Trigonal Y3VAu5 from first principles

The starting structure is that of Y3MnAu5 (R-3), with Mn replaced by V.

Method
VASP relaxed the atoms and the lattice in PBE, with PBE PAW potentials (V_pv, Y_sv, Au), a 520 eV cutoff, Gaussian smearing of 0.1 eV and 4×4×4 k-points along the computed cell's own vectors. The spins are collinear and spin–orbit coupling is left out, so no moment has an orbital part. An atom's moment is the part within a sphere round it, so the atoms' moments needn't add up to the cell's. In a test, such moments on V to Ni lay typically 0.2 to 0.4 μB from measured ordered moments. In a test, a search of spin orders like the one below ended with antiparallel spins for three in four known antiferromagnets, and with parallel ones for seven in eight ferromagnets.

Computing times, on virtual CPUs of a shared server
Method | k-points | Work | Runs | Total CPU time
PBE (VASP) | 4×4×4 | 1 cell of 18 atoms, relaxed | 3 | 3.6 h
A total includes any relaxation, mostly from another method's geometry, and further runs for band edges, spin states, other properties or references, whose cells and meshes can differ.

The PBE formation energy is against the pure elements, each relaxed by the same method, and has no fitted corrections. In a test on known compounds, such values lay typically 0.05 eV per atom from measured enthalpies, and over 0.18 in one case of ten. It doesn't show whether the crystal is stable against other compounds.

Structure
The crystal is trigonal (R-3). Its 18-atom cell in POSCAR format:
Y3VAu5
1.0
4.279 2.4705 6.0575
-4.279 2.4705 6.0575
0 -4.9409 6.0575
V Y Au
2 6 10
Direct
0.6566 0.6566 0.6566
0.3434 0.3434 0.3434
0.8906 0.1924 0.6213
0.6213 0.8906 0.1924
0.1924 0.6213 0.8906
0.1094 0.8076 0.3787
0.3787 0.1094 0.8076
0.8076 0.3787 0.1094
0 0 0
0.5 0.5 0.5
0.8037 0.8037 0.8037
0.1963 0.1963 0.1963
0.9396 0.5487 0.3206
0.3206 0.9396 0.5487
0.5487 0.3206 0.9396
0.0604 0.4513 0.6794
0.6794 0.0604 0.4513
0.4513 0.6794 0.0604

Spin moments in μB, in the same order of atoms:
PBE: 2.20 2.20 0.00 0.00 0.00 0.00 0.00 0.00 0.01 0.03 0.00 0.00 0.01 0.01 0.01 0.01 0.01 0.01

Results
Net spin moment of the 18-atom cell: PBE gives 5.20 μB
Formation energy: PBE gives −0.684 eV/atom
Volume: PBE gives 21.34 Å³ per atom

In PBE the state given has parallel spins, and no gap or one of under 0.1 eV. Its spins started with sizes of 2.5 μB on V. The crystal was first relaxed from a start with parallel spins, and one other pattern of signs was then tried at that geometry. The first state is the one given. The other had no atom with a moment of 0.1 μB or more, with a net moment of 0.00 μB for this cell, and lay 517 meV per atom of V above it. An order that wasn't tried may lie lower. The relaxation kept the symmetry of the atoms and their starting spins. Any distortions of under 0.02 Å were then averaged out.